Relaxed structures: PbO2

Shear strain was applied to PbO2 between [001] and [110]. The strain is the decrease of the right angle between them, in hundredths of a radian. Only the atoms relaxed in the strained cells.

PbO2 (P42/mnm), relaxed in MS1 (VASP):
{"group": "P4_2/mnm", "cell": {"a": 5.043, "c": 3.421}, "sites": [["O", "4f", 0.1924, 0.8076, 0.5], ["Pb", "2a", 0, 0, 0]]}

PbO2 (P42/mnm), +1.5% shear strain between [001] and [110], relaxed in r2SCAN (VASP):
{"group": "C2/m", "cell": {"a": 7.062, "b": 7.062, "c": 3.413, "beta": 90.86}, "sites": [["O", "4h", 0, 0.1927, 0.5], ["O", "4i", 0.1928, 0.5, 0.0019], ["Pb", "2a", 0, 0, 0], ["Pb", "2d", 0, 0.5, 0.5]]}

PbO2 (P42/mnm), +1.5% shear strain between [001] and [110], relaxed in PBEsol (VASP):
{"group": "C2/m", "cell": {"a": 7.071, "b": 7.071, "c": 3.413, "beta": 90.86}, "sites": [["O", "4h", 0, 0.1924, 0.5], ["O", "4i", 0.1924, 0.5, 0.0022], ["Pb", "2a", 0, 0, 0], ["Pb", "2d", 0, 0.5, 0.5]]}

PbO2 (P42/mnm), +1.5% shear strain between [001] and [110], relaxed in MS1 (VASP):
{"group": "C2/m", "cell": {"a": 7.131, "b": 7.13, "c": 3.421, "beta": 90.86}, "sites": [["O", "4h", 0, 0.1924, 0.5], ["O", "4i", 0.1924, 0.5, 0.0018], ["Pb", "2a", 0, 0, 0], ["Pb", "2d", 0, 0.5, 0.5]]}

PbO2 (P42/mnm), +3% shear strain between [001] and [110], relaxed in r2SCAN (VASP):
{"group": "C2/m", "cell": {"a": 7.063, "b": 7.062, "c": 3.413, "beta": 91.72}, "sites": [["O", "4h", 0, 0.1927, 0.5], ["O", "4i", 0.1928, 0.5, 0.0039], ["Pb", "2a", 0, 0, 0], ["Pb", "2d", 0, 0.5, 0.5]]}

PbO2 (P42/mnm), +3% shear strain between [001] and [110], relaxed in PBEsol (VASP):
{"group": "C2/m", "cell": {"a": 7.072, "b": 7.071, "c": 3.413, "beta": 91.72}, "sites": [["O", "4h", 0, 0.1924, 0.5], ["O", "4i", 0.1925, 0.5, 0.0044], ["Pb", "2a", 0, 0, 0], ["Pb", "2d", 0, 0.5, 0.5]]}

PbO2 (P42/mnm), +3% shear strain between [001] and [110], relaxed in MS1 (VASP):
{"group": "C2/m", "cell": {"a": 7.131, "b": 7.13, "c": 3.422, "beta": 91.72}, "sites": [["O", "4h", 0, 0.1924, 0.5], ["O", "4i", 0.1925, 0.5, 0.0036], ["Pb", "2a", 0, 0, 0], ["Pb", "2d", 0, 0.5, 0.5]]}

PbO2 (P42/mnm), +4.5% shear strain between [001] and [110], relaxed in r2SCAN (VASP):
{"group": "C2/m", "cell": {"a": 7.064, "b": 7.062, "c": 3.413, "beta": 92.58}, "sites": [["O", "4h", 0, 0.1927, 0.5], ["O", "4i", 0.1929, 0.5, 0.0058], ["Pb", "2a", 0, 0, 0], ["Pb", "2d", 0, 0.5, 0.5]]}

PbO2 (P42/mnm), +4.5% shear strain between [001] and [110], relaxed in PBEsol (VASP):
{"group": "C2/m", "cell": {"a": 7.073, "b": 7.071, "c": 3.414, "beta": 92.58}, "sites": [["O", "4h", 0, 0.1924, 0.5], ["O", "4i", 0.1926, 0.5, 0.0068], ["Pb", "2a", 0, 0, 0], ["Pb", "2d", 0, 0.5, 0.5]]}

PbO2 (P42/mnm), +4.5% shear strain between [001] and [110], relaxed in MS1 (VASP):
{"group": "C2/m", "cell": {"a": 7.132, "b": 7.13, "c": 3.422, "beta": 92.58}, "sites": [["O", "4h", 0, 0.1923, 0.5], ["O", "4i", 0.1925, 0.5, 0.0054], ["Pb", "2a", 0, 0, 0], ["Pb", "2d", 0, 0.5, 0.5]]}
